Relaxed structures: Zn6Se2TeS3

In Zn6Se2TeS3, every Zn atom was replaced by Mg or Cd. Each began in the structure of Zn6Se2TeS3, and the atoms and the lattice relaxed within its symmetry.

Zn6Se2TeS3 (P1), relaxed in GAM (VASP):
12
Lattice="3.5175 -6.0939 0.0021 3.5177 6.094 0.0015 -2.3338 -0.0004 6.6264" pbc="T T T"
Zn 3.488 -1.02 0.044
Zn 3.598 -4.998 0.134
Zn 3.599 2.952 0.227
S 2.389 -3.021 0.908
Se 5.91 -0.991 0.906
S 2.391 0.953 0.91
Zn 2.267 -2.96 3.307
Zn 2.403 0.837 3.313
Zn 2.518 5.188 3.404
S 1.224 -1.02 4.225
Se 4.736 1.055 4.227
Te 1.226 3.025 4.216

Mg6Se2TeS3 (P1), relaxed in GAM (VASP):
12
Lattice="3.6358 -6.3092 0.0083 3.6369 6.3099 0.0074 -2.4013 -0.0007 6.8524" pbc="T T T"
Mg 3.601 -1.062 0.031
Mg 3.726 -5.157 0.161
Mg 3.713 3.053 0.279
S 2.469 -3.122 0.942
Se 6.104 -1.018 0.937
S 2.472 0.977 0.943
Mg 2.329 -3.064 3.415
Mg 2.514 0.834 3.42
Mg 2.618 5.396 3.515
S 1.272 -1.06 4.372
Se 4.904 1.099 4.396
Te 1.28 3.125 4.366

Mg6Se2TeS3 (P1), relaxed in r2SCAN (our DFT code):
12
Lattice="3.6018 -6.2485 0.0073 3.6026 6.249 0.005 -2.3818 -0.0014 6.7891" pbc="T T T"
Mg 3.583 -1.053 0.042
Mg 3.685 -5.118 0.146
Mg 3.665 3.039 0.276
S 2.446 -3.095 0.928
Se 6.045 -1.005 0.925
S 2.446 0.971 0.929
Mg 2.305 -3.048 3.384
Mg 2.497 0.83 3.39
Mg 2.586 5.347 3.475
S 1.26 -1.052 4.34
Te 1.267 3.097 4.322
Se 4.855 1.084 4.354

Cd6Se2TeS3 (P1), relaxed in GAM (VASP):
12
Lattice="3.8122 -6.6082 0.0021 3.8136 6.6091 0.002 -2.5296 -0.0003 7.1857" pbc="T T T"
Cd 3.79 -1.11 0.045
Cd 3.903 -5.419 0.152
Cd 3.888 3.207 0.241
S 2.592 -3.276 0.979
Se 6.401 -1.076 0.963
S 2.592 1.035 0.992
Cd 2.468 -3.219 3.589
Cd 2.614 0.919 3.611
Cd 2.711 5.623 3.671
S 1.322 -1.108 4.589
Se 5.137 1.145 4.597
Te 1.332 3.283 4.572

Cd6Se2TeS3 (P1), relaxed in r2SCAN (our DFT code):
12
Lattice="3.7175 -6.4437 0.0019 3.7182 6.4441 0.0007 -2.4678 -0.0008 7.0098" pbc="T T T"
Cd 3.711 -1.087 0.046
Cd 3.8 -5.287 0.141
Cd 3.779 3.138 0.25
S 2.527 -3.196 0.947
Se 6.241 -1.044 0.948
S 2.524 1.007 0.954
Cd 2.403 -3.145 3.494
Cd 2.557 0.889 3.506
Cd 2.642 5.491 3.591
S 1.294 -1.083 4.484
Se 5.004 1.119 4.485
Te 1.299 3.198 4.463
